Relaxed structures: Sc4SbTe3S

In Sc4SbTe3S, every Sc atom was replaced by Y or In. Each began in the structure of Sc4SbTe3S, and the atoms and the lattice relaxed within its symmetry.

Y4SbTe3S (Cm), relaxed in PBEsol:
{"group": "Cm", "cell": {"a": 13.959, "b": 4.161, "c": 10.266, "beta": 118.68}, "sites": [["S", "2a", 0.2875, 0.5, 0.1868], ["Sb", "2a", 0.4945, 0.5, 0.0079], ["Te", "2a", 0.1014, 0.5, 0.4038], ["Te", "2a", 0.1973, 0, 0.7946], ["Te", "2a", 0.413, 0, 0.5923], ["Y", "2a", 0.1015, 0.5, 0.9119], ["Y", "2a", 0.208, 0, 0.2955], ["Y", "2a", 0.3065, 0.5, 0.6931], ["Y", "2a", 0.3903, 0, 0.114]]}

In4SbTe3S (Cm), unstable to distortion according to a learned potential, relaxed in PBEsol:
{"group": "Cm", "cell": {"a": 13.782, "b": 4.111, "c": 10.163, "beta": 118.63}, "sites": [["In", "2a", 0.117, 0.5, 0.9275], ["In", "2a", 0.1918, 0, 0.3051], ["In", "2a", 0.3182, 0.5, 0.6861], ["In", "2a", 0.3838, 0, 0.1128], ["S", "2a", 0.2944, 0.5, 0.1888], ["Sb", "2a", 0.498, 0.5, 0.0029], ["Te", "2a", 0.0937, 0.5, 0.407], ["Te", "2a", 0.1985, 0, 0.7983], ["Te", "2a", 0.4045, 0, 0.5714]]}

Y4SbTe3S (Cm), held on the lattice of Sc4SbTe3S, relaxed in r2SCAN:
{"group": "Cm", "cell": {"a": 13.499, "b": 4.004, "c": 9.94, "beta": 118.9}, "sites": [["S", "2a", 0.2911, 0.5, 0.1969], ["Sb", "2a", 0.494, 0.5, 0.0076], ["Te", "2a", 0.0944, 0.5, 0.4094], ["Te", "2a", 0.1944, 0, 0.7851], ["Te", "2a", 0.4197, 0, 0.586], ["Y", "2a", 0.104, 0.5, 0.9126], ["Y", "2a", 0.2051, 0, 0.3], ["Y", "2a", 0.31, 0.5, 0.6898], ["Y", "2a", 0.3874, 0, 0.1128]]}

Y4SbTe3S (Cm), held on the lattice of Sc4SbTe3S, relaxed in PBEsol:
{"group": "Cm", "cell": {"a": 13.316, "b": 3.93, "c": 9.76, "beta": 118.89}, "sites": [["S", "2a", 0.2929, 0.5, 0.2022], ["Sb", "2a", 0.4936, 0.5, 0.0081], ["Te", "2a", 0.0914, 0.5, 0.4113], ["Te", "2a", 0.1918, 0, 0.7787], ["Te", "2a", 0.4236, 0, 0.5842], ["Y", "2a", 0.1064, 0.5, 0.9149], ["Y", "2a", 0.2045, 0, 0.3021], ["Y", "2a", 0.3117, 0.5, 0.6881], ["Y", "2a", 0.3841, 0, 0.1106]]}
